Crystal record: SrNiSi (P4/nmm)

SrNiSi was built from SrIrSi (P4/nmm) by replacing Ir by Ni.

r2SCAN: meta-GGA DFT (our DFT code), gave the structure
HSE06: hybrid DFT (our DFT code), relaxed for itself

Computing times, on virtual CPUs of a shared AMD EPYC server
Method | k-points | One run
r2SCAN (our DFT code) | 10×10×5 | 45 s on 1 CPU
TPSS (VASP) | 10×10×5 | not given
MS-B86bl (VASP) | 10×10×5 | not given
HSE06 (our DFT code) | 8×8×4 | 65 s on 4 CPUs
HSE12s (our DFT code) | 8×8×4 | 74 s on 4 CPUs
PBEsol+DMFT (w2dynamics) | 10×10×4 | not given
One run is the wall time to compute the 6-atom cell from scratch, at fixed geometry with those k-points, plus any analysis of its bands, orbitals and charges, which differs between methods. DMFT's k-points and times are for primitive cells, which can have fewer atoms, and one run covers its bands and all the iterations of its loop.

The properties listed below are for a state with no moment on Ni. The plasma energy is the unscreened one, from the bands' slopes on the Fermi surface, which was sampled on a fine grid of its own, and not on the k-mesh. It is not the plasmon's energy, which is shifted by transitions between bands. Among metals that have been measured, Drude fits to optical data mostly come within 10% of such values for simple and noble metals. They are up to about 40% lower for transition metals and their compounds, and lower still for strongly correlated ones. The mean over directions is a root mean square. The resistivity is only the part that phonons cause in a perfect, ordered crystal, by the Boltzmann equation with harmonic phonons and no thermal expansion. In tests, half of 74 compounds measured 1.1 to 2 times r2SCAN's value, or 1.2 to 2.1 times PBEsol's, in part from their defects. A quarter measured more, carbides often several times as much, and a few about a third less than was computed. The mean over directions is the inverse of the mean conductivity, and is near a polycrystal's value. HSE06 tends to make a metal's bands too wide and its moments too large, so a GGA is often nearer to measurement.

{"space_group": "P4/nmm (No. 129, origin choice 1)", "abc_angstrom": [3.984, 3.984, 8.896], "angles": [90, 90, 90], "sites": [["Si", "2c", 0, 0.5, 0.1241], ["Sr", "2c", 0.5, 0, 0.2968], ["Ni", "2a", 0, 0, 0]]}

Formation energy (eV/atom): r2SCAN gives −0.521, HSE06 gives −0.467
Volume per atom (Å³): r2SCAN gives 23.53, HSE06 gives 23.52
Resistivity from phonons at 300 K (mean over directions), in μΩ cm: r2SCAN gives 23.5
Drude plasma energy (mean over directions), in eV: r2SCAN gives 4.16

It has no band gap in r2SCAN. It has none in HSE06 or HSE12s either. LDA in the program VASP disagrees on the volume per atom, giving 21.61 Å³. Dynamical mean-field theory (PBEsol+DMFT in w2dynamics; U = 8.5 eV and J = 0.93 eV on Ni d) describes the paramagnet at 600 K. Such results depend on U and J. The paramagnet is a Fermi liquid. It has a mass enhancement of 1.1 and no large unscreened d moment.

At 0 K, r2SCAN finds no imaginary vibration in a supercell of 108 atoms.